Relaxed structures: Hf2Zr2TiN5

Biaxial strain was applied to Hf2Zr2TiN5 in the (0001) plane. Positive strain is tensile. Indices refer to the conventional cell of the ordered crystal (R-3m). The atoms and the rest of the lattice relaxed, so that the only stress is the imposed one.

Hf2Zr2TiN5 (R-3m), relaxed in PBE (CP2K):
{"group": "R-3m", "cell": {"a": 3.194, "c": 39.087}, "sites": [["Hf", "6c", 0, 0, 0.3967], ["N", "3b", 0, 0, 0.5], ["N", "6c", 0, 0, 0.096], ["N", "6c", 0, 0, 0.302], ["Ti", "3a", 0, 0, 0], ["Zr", "6c", 0, 0, 0.2008]]}

Hf2Zr2TiN5 (R-3m), -1% biaxial strain in the (0001) plane, relaxed in PBEsol (VASP):
{"group": "R-3m", "cell": {"a": 3.128, "c": 38.98}, "sites": [["Hf", "6c", 0, 0, 0.3968], ["N", "3b", 0, 0, 0.5], ["N", "6c", 0, 0, 0.0965], ["N", "6c", 0, 0, 0.3026], ["Ti", "3a", 0, 0, 0], ["Zr", "6c", 0, 0, 0.2009]]}

Hf2Zr2TiN5 (R-3m), -0.5% biaxial strain in the (0001) plane, relaxed in PBEsol (VASP):
{"group": "R-3m", "cell": {"a": 3.144, "c": 38.822}, "sites": [["Hf", "6c", 0, 0, 0.3968], ["N", "3b", 0, 0, 0.5], ["N", "6c", 0, 0, 0.0965], ["N", "6c", 0, 0, 0.3025], ["Ti", "3a", 0, 0, 0], ["Zr", "6c", 0, 0, 0.2009]]}

Hf2Zr2TiN5 (R-3m), +0.5% biaxial strain in the (0001) plane, relaxed in PBEsol (VASP):
{"group": "R-3m", "cell": {"a": 3.176, "c": 38.506}, "sites": [["Hf", "6c", 0, 0, 0.3967], ["N", "3b", 0, 0, 0.5], ["N", "6c", 0, 0, 0.0966], ["N", "6c", 0, 0, 0.3024], ["Ti", "3a", 0, 0, 0], ["Zr", "6c", 0, 0, 0.2008]]}

Hf2Zr2TiN5 (R-3m), +1% biaxial strain in the (0001) plane, relaxed in PBEsol (VASP):
{"group": "R-3m", "cell": {"a": 3.191, "c": 38.343}, "sites": [["Hf", "6c", 0, 0, 0.3967], ["N", "3b", 0, 0, 0.5], ["N", "6c", 0, 0, 0.0966], ["N", "6c", 0, 0, 0.3024], ["Ti", "3a", 0, 0, 0], ["Zr", "6c", 0, 0, 0.2008]]}

Hf2Zr2TiN5 (R-3m), +1% biaxial strain in the (0001) plane, relaxed in PBE (CP2K):
{"group": "R-3m", "cell": {"a": 3.226, "c": 38.777}, "sites": [["Hf", "6c", 0, 0, 0.3966], ["N", "3b", 0, 0, 0.5], ["N", "6c", 0, 0, 0.0961], ["N", "6c", 0, 0, 0.3019], ["Ti", "3a", 0, 0, 0], ["Zr", "6c", 0, 0, 0.2007]]}

Hf2Zr2TiN5 (R-3m), +1% biaxial strain in the (0001) plane, other dimensions held, relaxed in PBEsol (VASP):
{"group": "R-3m", "cell": {"a": 3.191, "c": 38.665}, "sites": [["Hf", "6c", 0, 0, 0.3968], ["N", "3b", 0, 0, 0.5], ["N", "6c", 0, 0, 0.0966], ["N", "6c", 0, 0, 0.3023], ["Ti", "3a", 0, 0, 0], ["Zr", "6c", 0, 0, 0.2008]]}
